Relaxed structures: Ca4SnTe5

Hydrostatic pressure was applied to Ca4SnTe5. The atoms and the lattice relaxed at each pressure.

Ca4SnTe5 (I4/mmm), relaxed in PBEsol (VASP):
{"group": "I4/mmm", "cell": {"a": 4.454, "c": 31.601}, "sites": [["Ca", "4e", 0, 0, 0.2003], ["Ca", "4e", 0, 0, 0.3998], ["Sn", "2a", 0, 0, 0], ["Te", "2b", 0, 0, 0.5], ["Te", "4e", 0, 0, 0.1001], ["Te", "4e", 0, 0, 0.2999]]}

Ca4SnTe5 (I4/mmm), at 1.5 GPa, relaxed in r2SCAN (VASP):
{"group": "I4/mmm", "cell": {"a": 4.465, "c": 31.675}, "sites": [["Ca", "4e", 0, 0, 0.2003], ["Ca", "4e", 0, 0, 0.3998], ["Sn", "2a", 0, 0, 0], ["Te", "2b", 0, 0, 0.5], ["Te", "4e", 0, 0, 0.1001], ["Te", "4e", 0, 0, 0.2999]]}

Ca4SnTe5 (I4/mmm), at 1.5 GPa, relaxed in PBEsol (VASP):
{"group": "I4/mmm", "cell": {"a": 4.405, "c": 31.244}, "sites": [["Ca", "4e", 0, 0, 0.2003], ["Ca", "4e", 0, 0, 0.3997], ["Sn", "2a", 0, 0, 0], ["Te", "2b", 0, 0, 0.5], ["Te", "4e", 0, 0, 0.1001], ["Te", "4e", 0, 0, 0.2999]]}

Ca4SnTe5 (I4/mmm), at 3 GPa, relaxed in r2SCAN (VASP):
{"group": "I4/mmm", "cell": {"a": 4.421, "c": 31.354}, "sites": [["Ca", "4e", 0, 0, 0.2003], ["Ca", "4e", 0, 0, 0.3998], ["Sn", "2a", 0, 0, 0], ["Te", "2b", 0, 0, 0.5], ["Te", "4e", 0, 0, 0.1001], ["Te", "4e", 0, 0, 0.2999]]}

Ca4SnTe5 (I4/mmm), at 3 GPa, relaxed in PBEsol (VASP):
{"group": "I4/mmm", "cell": {"a": 4.363, "c": 30.931}, "sites": [["Ca", "4e", 0, 0, 0.2003], ["Ca", "4e", 0, 0, 0.3996], ["Sn", "2a", 0, 0, 0], ["Te", "2b", 0, 0, 0.5], ["Te", "4e", 0, 0, 0.1002], ["Te", "4e", 0, 0, 0.2999]]}

Ca4SnTe5 (I4/mmm), at 4.5 GPa, relaxed in r2SCAN (VASP):
{"group": "I4/mmm", "cell": {"a": 4.382, "c": 31.072}, "sites": [["Ca", "4e", 0, 0, 0.2003], ["Ca", "4e", 0, 0, 0.3997], ["Sn", "2a", 0, 0, 0], ["Te", "2b", 0, 0, 0.5], ["Te", "4e", 0, 0, 0.1002], ["Te", "4e", 0, 0, 0.2999]]}

Ca4SnTe5 (I4/mmm), at 4.5 GPa, relaxed in PBEsol (VASP):
{"group": "I4/mmm", "cell": {"a": 4.325, "c": 30.656}, "sites": [["Ca", "4e", 0, 0, 0.2003], ["Ca", "4e", 0, 0, 0.3995], ["Sn", "2a", 0, 0, 0], ["Te", "2b", 0, 0, 0.5], ["Te", "4e", 0, 0, 0.1002], ["Te", "4e", 0, 0, 0.2999]]}

Ca4SnTe5 (I4/mmm), at 6 GPa, relaxed in r2SCAN (VASP):
{"group": "I4/mmm", "cell": {"a": 4.347, "c": 30.816}, "sites": [["Ca", "4e", 0, 0, 0.2003], ["Ca", "4e", 0, 0, 0.3997], ["Sn", "2a", 0, 0, 0], ["Te", "2b", 0, 0, 0.5], ["Te", "4e", 0, 0, 0.1002], ["Te", "4e", 0, 0, 0.2999]]}

Ca4SnTe5 (I4/mmm), at 6 GPa, relaxed in PBEsol (VASP):
{"group": "I4/mmm", "cell": {"a": 4.291, "c": 30.409}, "sites": [["Ca", "4e", 0, 0, 0.2003], ["Ca", "4e", 0, 0, 0.3995], ["Sn", "2a", 0, 0, 0], ["Te", "2b", 0, 0, 0.5], ["Te", "4e", 0, 0, 0.1002], ["Te", "4e", 0, 0, 0.2999]]}
